Relaxed structures: Hf3Zr2Se10

In a sheet of Hf3Zr2Se10, one Zr atom in 4 was replaced by V or Sn. All runs used one cell of 30 atoms, in which the atoms and the in-plane lattice relaxed.

A sheet of Hf3Zr2Se10, relaxed in r2SCAN:
30
Lattice="-1.9017 -16.3893 0 7.5962 0.0012 0 0 0 16.2033" pbc="T T F"
Se 1.896 -15.327 6.541
Se 5.694 -15.326 6.541
Se -0.003 -12.014 6.536
Se 3.795 -12.013 6.536
Se 1.898 -8.71 6.551
Se 5.696 -8.71 6.551
Se -0.001 -5.46 6.56
Se 3.797 -5.459 6.56
Se 1.898 -2.197 6.551
Se 5.696 -2.197 6.551
Zr 1.897 -13.119 8.094
Zr 5.695 -13.119 8.094
Zr -0.001 -9.822 8.109
Zr 3.797 -9.822 8.109
Hf 1.898 -6.54 8.111
Hf 5.696 -6.54 8.111
Hf -0.001 -3.276 8.102
Hf 3.798 -3.276 8.102
Hf 1.899 -0.012 8.092
Hf 5.698 -0.011 8.092
Se 0 -1.093 9.643
Se 3.798 -1.092 9.643
Se -0.002 -14.231 9.652
Se 3.796 -14.231 9.652
Se 1.898 -10.928 9.667
Se 5.697 -10.927 9.667
Se 0 -7.615 9.662
Se 3.798 -7.614 9.662
Se 1.899 -4.355 9.652
Se 5.697 -4.354 9.652

A sheet of Hf3Zr2Se10, relaxed in r2SCAN+D3(BJ)-ATM:
30
Lattice="-1.8943 -16.3232 0 7.5662 0.0013 0 0 0 16.2033" pbc="T T F"
Se 1.888 -15.265 6.537
Se 5.671 -15.265 6.537
Se -0.003 -11.965 6.532
Se 3.78 -11.965 6.532
Se 1.89 -8.675 6.547
Se 5.673 -8.674 6.547
Se 1.89 -2.189 6.547
Se 5.673 -2.188 6.547
Se -0.001 -5.438 6.556
Se 3.782 -5.437 6.556
Zr 1.89 -13.067 8.094
Zr 5.673 -13.066 8.094
Zr -0.002 -9.782 8.109
Zr 3.781 -9.782 8.109
Hf 1.89 -6.514 8.111
Hf 5.673 -6.513 8.111
Hf -0.001 -3.263 8.102
Hf 3.783 -3.263 8.102
Hf 1.892 -0.012 8.092
Hf 5.675 -0.011 8.092
Se 0 -1.088 9.647
Se 3.783 -1.088 9.647
Se -0.002 -14.174 9.656
Se 3.781 -14.173 9.656
Se 1.891 -10.884 9.672
Se 5.674 -10.883 9.672
Se -0.001 -7.584 9.666
Se 3.783 -7.583 9.666
Se 1.892 -4.337 9.656
Se 5.675 -4.337 9.656

V substituting for Zr in a sheet of Hf3Zr2Se10, 1 in 4, spin-polarized, relaxed in r2SCAN:
30
Lattice="-1.8922 -16.1684 0 7.5266 0.0049 0 0 0 16.2033" pbc="T T F"
Se 5.633 -15.1 6.495
Se 1.871 -15.047 6.511
Se 3.756 -5.4 6.549
Se 1.88 -2.157 6.522
Se 5.64 -2.155 6.518
Se 0.054 -11.905 6.555
Se 3.692 -11.902 6.555
Se 1.875 -8.621 6.551
Se 5.638 -8.626 6.567
Se -0.001 -5.398 6.556
Hf 0.025 -16.104 8.061
Hf 3.718 -16.099 8.063
V 1.871 -12.931 8.097
Zr 5.635 -12.938 8.092
Zr 0.03 -9.775 8.137
Zr 3.723 -9.769 8.137
Hf 1.874 -6.467 8.13
Hf 5.646 -6.493 8.117
Hf -0.007 -3.193 8.098
Hf 3.765 -3.22 8.084
Se 0.057 -13.983 9.626
Se 3.687 -13.981 9.627
Se 0.001 -1.037 9.628
Se 3.763 -1.048 9.644
Se 1.875 -10.836 9.708
Se 5.64 -10.799 9.713
Se -0.002 -7.52 9.696
Se 3.76 -7.518 9.692
Se 1.883 -4.278 9.664
Se 5.64 -4.278 9.658

V substituting for Zr in a sheet of Hf3Zr2Se10, 1 in 4, spin-polarized, relaxed in PBEsol:
30
Lattice="-1.8741 -15.7797 0 7.3904 0.0122 0 0 0 16.2033" pbc="T T F"
Se 5.508 -14.714 6.489
Se 1.811 -14.64 6.51
Se 0.056 -11.655 6.525
Se 3.58 -11.654 6.539
Se 5.529 -8.451 6.514
Se 1.836 -8.423 6.512
Se -0.01 -5.28 6.524
Se 3.684 -5.264 6.525
Se 1.84 -2.096 6.504
Se 5.532 -2.077 6.508
Hf 0.007 -15.702 8.078
Hf 3.623 -15.693 8.084
V 1.831 -12.553 8.096
Zr 5.515 -12.634 8.123
Zr 0.021 -9.565 8.106
Zr 3.67 -9.517 8.11
Hf 1.827 -6.325 8.122
Hf 5.546 -6.326 8.103
Hf -0.009 -3.098 8.1
Hf 3.69 -3.141 8.096
Se 0.073 -13.614 9.653
Se 3.585 -13.599 9.665
Se 1.841 -10.637 9.704
Se 5.538 -10.508 9.738
Se -0.006 -7.36 9.704
Se 3.687 -7.364 9.701
Se 1.845 -4.172 9.686
Se 5.536 -4.188 9.68
Se -0.006 -1.005 9.663
Se 3.692 -0.995 9.686

V substituting for Zr in a sheet of Hf3Zr2Se10, 1 in 4, spin-polarized, relaxed in r2SCAN+D3(BJ)-ATM:
30
Lattice="-1.8805 -16.092 0 7.4948 0.0031 0 0 0 16.2033" pbc="T T F"
Se 1.867 -14.974 6.505
Se 5.613 -15.031 6.49
Se 0.059 -11.852 6.55
Se 3.678 -11.85 6.549
Se 1.869 -8.583 6.546
Se 3.742 -5.376 6.545
Se 1.873 -2.147 6.518
Se 5.617 -2.146 6.515
Se 5.616 -8.589 6.562
Se 0.001 -5.372 6.552
Hf 0.029 -16.026 8.061
Hf 3.706 -16.023 8.063
V 1.866 -12.869 8.097
Zr 5.613 -12.88 8.092
Zr 0.033 -9.73 8.137
Zr 3.71 -9.726 8.138
Hf 5.624 -6.464 8.116
Hf 1.867 -6.438 8.128
Hf -0.006 -3.177 8.098
Hf 3.75 -3.204 8.086
Se 0.062 -13.914 9.631
Se 3.672 -13.913 9.632
Se 0.001 -1.03 9.632
Se 3.747 -1.041 9.649
Se 1.869 -10.788 9.715
Se 5.617 -10.751 9.719
Se -0.001 -7.486 9.7
Se 3.746 -7.485 9.696
Se 1.875 -4.258 9.668
Se 5.617 -4.26 9.662

Sn substituting for Zr in a sheet of Hf3Zr2Se10, 1 in 4, relaxed in r2SCAN:
30
Lattice="-1.9076 -16.4218 0 7.6078 0.0027 0 0 0 16.2033" pbc="T T F"
Se 1.901 -15.362 6.547
Se 5.701 -15.368 6.546
Se -0.01 -12.027 6.527
Se 3.811 -12.023 6.525
Se 5.696 -8.719 6.544
Se 1.896 -8.719 6.552
Se 0.001 -5.464 6.557
Se 3.802 -5.468 6.558
Se 1.899 -2.209 6.552
Se 5.702 -2.206 6.553
Sn 1.897 -13.147 8.104
Zr 5.702 -13.139 8.085
Zr -0.012 -9.82 8.111
Zr 3.808 -9.827 8.111
Hf 1.904 -6.554 8.1
Hf 5.704 -6.545 8.101
Hf -0.004 -3.293 8.107
Hf 3.799 -3.278 8.109
Hf 1.893 -0.028 8.093
Hf 5.719 -0.03 8.096
Se 1.899 -4.366 9.65
Se 3.805 -1.106 9.644
Se -0.02 -14.273 9.662
Se 3.808 -14.27 9.661
Se 1.895 -10.934 9.674
Se 5.701 -10.941 9.66
Se -0.002 -7.622 9.658
Se 3.804 -7.618 9.658
Se 5.703 -4.367 9.651
Se 0.007 -1.103 9.654

Sn substituting for Zr in a sheet of Hf3Zr2Se10, 1 in 4, relaxed in PBEsol:
30
Lattice="-1.8431 -16.1032 0 7.4942 -0.014 0 0 0 16.2033" pbc="T T F"
Se 5.633 -15.099 6.497
Se 0.036 -11.808 6.547
Se 3.785 -11.791 6.514
Se 1.87 -8.584 6.541
Se 5.63 -8.551 6.532
Se 0.027 -5.359 6.525
Se 3.739 -5.389 6.526
Se 1.885 -2.177 6.505
Se 5.62 -2.198 6.508
Se 1.902 -15.058 6.552
Zr 5.65 -12.885 8.041
Zr 3.776 -9.659 8.119
Zr 0.031 -9.631 8.139
Hf 5.625 -6.453 8.088
Hf 1.896 -6.422 8.101
Hf -0.007 -3.241 8.088
Hf 3.76 -3.22 8.093
Hf 1.865 -0.054 8.061
Hf 5.645 -0.041 8.071
Sn 1.916 -12.893 8.215
Se 3.732 -1.102 9.646
Se -0.018 -14.018 9.679
Se 3.849 -14.045 9.702
Se 5.611 -10.764 9.677
Se -0.012 -7.466 9.678
Se 3.772 -7.452 9.678
Se 1.869 -4.283 9.661
Se 5.627 -4.27 9.654
Se 0.006 -1.072 9.661
Se 1.891 -10.631 9.754

Sn substituting for Zr in a sheet of Hf3Zr2Se10, 1 in 4, relaxed in r2SCAN+D3(BJ)-ATM:
30
Lattice="-1.8993 -16.3535 0 7.577 0.0024 0 0 0 16.2033" pbc="T T F"
Se 1.894 -15.298 6.544
Se 5.678 -15.305 6.543
Se -0.009 -11.978 6.521
Se 3.796 -11.974 6.519
Se 1.888 -8.683 6.545
Se 5.673 -8.682 6.538
Se 1.892 -2.199 6.55
Se 0.002 -5.44 6.553
Se 3.787 -5.445 6.554
Se 5.679 -2.197 6.55
Sn 1.89 -13.091 8.105
Zr 5.68 -13.085 8.085
Zr -0.011 -9.78 8.108
Zr 3.792 -9.786 8.108
Hf 1.896 -6.526 8.1
Hf 5.681 -6.519 8.101
Hf -0.004 -3.279 8.108
Hf 3.785 -3.265 8.11
Hf 1.886 -0.028 8.095
Hf 5.696 -0.03 8.098
Se 3.79 -1.101 9.65
Se -0.019 -14.213 9.667
Se 3.794 -14.21 9.667
Se 1.887 -10.887 9.678
Se 5.678 -10.896 9.662
Se -0.002 -7.591 9.661
Se 3.789 -7.587 9.661
Se 1.891 -4.348 9.655
Se 5.68 -4.35 9.656
Se 0.008 -1.098 9.66
